Relaxed structures: HfWO5

In HfWO5, every Hf atom was replaced by V, Zr, Mo or Sn. Each began in the structure of HfWO5, and the atoms and the lattice relaxed within its symmetry.

VWO5 (I4mm), held on the lattice of HfWO5, spin-polarized, relaxed in PBE (VASP):
{"group": "I4mm", "cell": {"a": 5.322, "c": 9.676}, "sites": [["O", "2a", 0, 0, 0.9944], ["O", "8c", 0.2487, 0.2487, 0.7499], ["V", "2a", 0, 0, 0.2033], ["W", "2a", 0, 0, 0.8027]]}
